Crystal record: MnFeIr2Co2Ga2 (P-4m2)

The starting structure is a calculated one from the Open Quantum Materials Database.

VASP relaxed the cell in r2SCAN, with PBE PAW potentials (Mn_pv, Fe, Co, Ga_d, Ir), a 500 eV cutoff, Gaussian smearing of 0.1 eV. A copy was also relaxed with PBEsol (VASP) and the machine-learned potential PET-OMat-S.

Computing times, on virtual CPUs of a shared Intel Xeon server
Method | k-points | One run
r2SCAN (VASP) | 10×10×7 | not given
r2SCAN (GPAW) | 10×10×7 | 4.7 min on 8 CPUs
PBEsol (VASP) | 10×10×7 | not given
PET-OMat-S | n/a | under 1 s on 1 CPU
PBEsol+DMFT (w2dynamics) | 10×10×8 | not given
One run is the wall time to compute the 8-atom cell from scratch, at fixed geometry with those k-points, plus any analysis of its bands, orbitals and charges, which differs between methods. DMFT's k-points and times are for primitive cells, which can have fewer atoms, and one run covers its bands and all the iterations of its loop.

r2SCAN tends to overstate a metal's moments. The formation energy's elemental references include antiferromagnetic fcc Mn. The density of states is a broadened average over interpolated bands, and can be 20% or more from the value at the Fermi level itself. The spins were started parallel, and another order may lie lower.

data_MnFeIr2Co2Ga2
_symmetry_space_group_name_H-M 'P-4m2'
_symmetry_Int_Tables_number 115
_cell_length_a 4.175
_cell_length_b 4.175
_cell_length_c 5.9
_cell_angle_alpha 90
_cell_angle_beta 90
_cell_angle_gamma 90
loop_
_atom_site_label
_atom_site_fract_x
_atom_site_fract_y
_atom_site_fract_z
Mn1 0 0 0
Fe1 0.5 0.5 0.5
Co1 0 0.5 0.2555
Ga1 0.5 0.5 0
Ga2 0 0 0.5
Ir1 0.5 0 0.2528

Formation energy (eV/atom): r2SCAN gives −0.411, PBEsol gives −0.265, PET-OMat-S gives −0.268
Spin moment per atom (μB): r2SCAN gives 1.17, PBEsol gives 1.13
Volume per atom (Å³): r2SCAN gives 12.85, PBEsol gives 12.54, PET-OMat-S gives 12.97
Bulk modulus (GPa): PET-OMat-S gives 189
Density of states at E_F (states/eV per atom): r2SCAN gives 0.32, PBEsol gives 0.32

It has no band gap in r2SCAN, and the states at the Fermi level are mainly Co d and Ir d. Dynamical mean-field theory (PBEsol+DMFT in w2dynamics; U = 7.3 eV and J = 0.88 eV on Co d; U = 6.6 eV and J = 0.82 eV on Fe d; U = 6 eV and J = 0.76 eV on Mn d) describes the paramagnet at 600 K. Such results depend on U and J. The paramagnet is a bad metal, in which d electrons of Mn and Fe scatter too strongly to form quasiparticles, so it has no mass enhancement. It has unscreened d moments of up to 3.6 μB.

At 0 K, PET-OMat-S finds no imaginary vibration in a supercell of 64 atoms.